Relaxed structures: TbCoO3

Films of TbCoO3 with (100) faces were cut to different thicknesses. Each has the bulk's composition, and bare surfaces. The in-plane lattice was held at the bulk's, and all atoms relaxed.

TbCoO3 (Pnma), spin-polarized, relaxed in PBEsol:
{"group": "Pnma", "cell": {"a": 5.534, "b": 7.228, "c": 5.08}, "sites": [["Co", "4a", 0, 0, 0], ["O", "4c", 0.0299, 0.75, 0.107], ["O", "8d", 0.1961, 0.5509, 0.6867], ["Tb", "4c", 0.0811, 0.25, 0.4758]]}

The (100) surface of TbCoO3 (Pnma), 5.5 Å film, spin-polarized, relaxed in PBEsol:
20
Lattice="7.2281 0 0 0 5.0802 0 0 0 17.9367" pbc="T T F"
O 3.794 4.16 6.637
O 7.049 4.16 6.637
Tb 1.807 4.997 7.19
O 5.421 2.051 7.4
Co 3.681 2.609 7.626
Co 7.161 2.609 7.626
O 1.807 2.957 7.787
Tb 5.421 4.949 7.902
O 0.347 0.994 8.521
O 3.268 0.994 8.521
O 3.961 3.534 9.415
O 6.882 3.534 9.415
Tb 1.807 2.409 10.035
O 5.421 0.417 10.15
Co 0.067 0.069 10.311
Co 3.547 0.069 10.311
O 1.807 4.592 10.537
Tb 5.421 2.457 10.747
O 0.18 1.62 11.3
O 3.434 1.62 11.3
